Hexagonal YNi3Si2 from first principles

The starting structure is a calculated one from the Alexandria database (agm002318286).

VASP relaxed the cell in r2SCAN, with PBE PAW potentials (Si, Ni, Y_sv), a 450 eV cutoff, Gaussian smearing of 0.1 eV. That geometry also served for the hybrid HSE06 (VASP). A copy was also relaxed with the machine-learned potential PET-OMat-S.

Computing times, on virtual CPUs of a shared Intel Xeon server
Method | k-points | One run
r2SCAN (VASP) | 9×9×3 | 2.1 min on 6 CPUs
SCAN (VASP) | 9×9×3 | 7.7 min on 2 CPUs
HSE06 (VASP) | 10×10×4 | 67 min on 16 CPUs
PET-OMat-S | n/a | under 1 s on 1 CPU
One run is the wall time to compute the 12-atom cell from scratch, at fixed geometry with those k-points, plus any analysis of its bands, orbitals and charges, which differs between methods. HSE06 (VASP) takes its exact exchange from every second k-point along each axis.

The properties listed below are for a state with no moment on Ni. HSE06 tends to make a metal's bands too wide and its moments too large, so a GGA is often nearer to measurement. The density of states is a broadened average over interpolated bands, and can be 20% or more from the value at the Fermi level itself.

The crystal is hexagonal (P63/mmc). Its primitive cell in extended XYZ format, in Å:
12
Lattice="3.9032 0 0 -1.9516 3.3802 0 0 0 12.909" pbc="T T T"
Si 0 2.253 7.698
Si 1.952 1.127 5.211
Si 1.952 1.127 1.244
Si 0 2.253 11.665
Ni 0 0 0
Ni 0 0 6.454
Ni 0 2.253 1.095
Ni 1.952 1.127 11.814
Ni 1.952 1.127 7.55
Ni 0 2.253 5.359
Y 0 0 3.227
Y 0 0 9.682

Formation energy (eV/atom): r2SCAN gives −0.752, PET-OMat-S gives −0.725
Bulk modulus (GPa): PET-OMat-S gives 136
Density of states within 0.4 eV of E_F (states/eV per atom): r2SCAN gives 0.54, HSE06 gives 0.40

At 0 K, PET-OMat-S finds no imaginary vibration in a supercell of 48 atoms.